Computed properties of TiWMo2Si8 (Pmmm)

This crystal was built from TaWMo2Si8 (Pmmm; itself made from WMoSi4 by substitution) by replacing Ta by Ti.

We optimised the atoms and lattice with plane-wave r2SCAN, keeping the symmetry. For comparison we relaxed it with the hybrid HSE06.

Computing times, on virtual CPUs of a shared AMD EPYC server
Method | k-points | One run
r2SCAN | 11×5×4 | 64 s on 1 CPU
r2SCAN+SOC | 11×5×4 | 59 s on 2 CPUs
HSE06 | 10×5×4 | 60 s on 4 CPUs
HSEsol | 10×5×4 | 57 s on 4 CPUs
One run is the wall time to compute the 12-atom cell from scratch, at fixed geometry with those k-points, plus any analysis of its bands, orbitals and charges, which differs between methods.

The resistivity is only the part that phonons cause in a perfect, ordered crystal, by the Boltzmann equation with harmonic phonons and no thermal expansion. In tests, half of 74 compounds measured 1.1 to 2 times r2SCAN's value, or 1.2 to 2.1 times PBEsol's, in part from their defects. A quarter measured more, carbides often several times as much, and a few about a third less than was computed. Spin-orbit coupling is left out, and can matter with W: in tests with Ta, W, Re, Ir and Pt, leaving it out put the resistivity 4 to 36% low. The mean over directions is the inverse of the mean conductivity, and is near a polycrystal's value. HSE06 tends to make a metal's bands too wide and its moments too large, so a GGA is often nearer to measurement.

The crystal is orthorhombic (Pmmm). Its primitive cell in JSON:
{"lattice_angstrom": [[3.2012, 0.0, 0.0], [0.0, 6.4076, 0.0], [0.0, 0.0, 7.9035]], "species": ["Si", "Si", "Si", "Si", "Si", "Si", "Si", "Si", "Mo", "Mo", "Ti", "W"], "fractional": [[0.5, 0.5, 0.1651], [0.0, 0.2511, 0.6665], [0.0, 0.2511, 0.3335], [0.5, 0.5, 0.8349], [0.5, 0.0, 0.1643], [0.0, 0.7489, 0.6665], [0.0, 0.7489, 0.3335], [0.5, 0.0, 0.8357], [0.0, 0.2515, 0.0], [0.0, 0.7485, 0.0], [0.5, 0.0, 0.5], [0.5, 0.5, 0.5]]}

Property | Method and value
Formation energy (eV/atom) | r2SCAN gives −0.409, HSE06 gives −0.468
Volume per atom (Å³) | r2SCAN gives 13.51, HSE06 gives 13.42
Resistivity from phonons at 300 K (mean over directions), in μΩ cm | r2SCAN gives 18.3

It has no band gap in r2SCAN, and the states at the Fermi level are mainly Mo d, Ti d and Si p. It has none in HSE06 or HSEsol either.

At 0 K, r2SCAN finds no imaginary vibration in a supercell of 192 atoms.